Computed properties of SrWO3 (Imma)

This crystal was modelled from SrMoO3 (Imma) by replacing Mo by W.

PBEsol: plane-wave DFT (Quantum ESPRESSO), gave the structure
HSE06: hybrid DFT (VASP), at the PBEsol geometry
PET-OMat-S: machine-learned potential, relaxed for itself

Computing times, on virtual CPUs of a shared Intel Xeon server
Method | k-points | One run
PBEsol (Quantum ESPRESSO) | 8×8×8 | 1.9 min on 8 CPUs
r2SCAN (VASP) | 8×8×8 | not given
HSE06 (VASP) | 8×8×8 | not given
PET-OMat-S | n/a | under 1 s on 1 CPU
One run is the wall time to compute the 10-atom cell from scratch, at fixed geometry with those k-points, plus any analysis of its bands, orbitals and charges, which differs between methods. HSE06 (VASP) takes its exact exchange from every second k-point along each axis.

HSE06 tends to make a metal's bands too wide and its moments too large, so a GGA is often nearer to measurement. The density of states is a broadened average over interpolated bands, and can be 20% or more from the value at the Fermi level itself.

The crystal is orthorhombic (Imma). Its primitive cell in extended XYZ format, in Å:
10
Lattice="-2.8057 3.9683 2.8079 2.8057 -3.9683 2.8079 2.8057 3.9683 -2.8079" pbc="T T T"
O 0 1.984 0.078
O 2.806 1.984 2.73
O 1.403 4.024 1.404
O 1.403 -0.055 1.404
O 1.403 3.913 -1.404
O -1.403 4.024 1.404
Sr 0 1.984 2.808
Sr 2.806 1.984 0
W 0 0 0
W 0 3.968 0

Property | Method and value
Formation energy (eV/atom) | PBEsol gives −2.458
Volume per atom (Å³) | PBEsol gives 12.50, PET-OMat-S gives 13.71
Density of states within 0.4 eV of E_F (states/eV per atom) | PBEsol gives 0.33, HSE06 gives 0.25

It has no band gap in PBEsol, and the states at the Fermi level are mainly W d and O p. It has none in HSE06 either.

At 0 K, PET-OMat-S finds it unstable, with imaginary vibration at the zone centre (down to 266i cm⁻¹). PBEsol in the program VASP and r2SCAN in the program VASP relax the crystal into a higher symmetry, or very nearly so.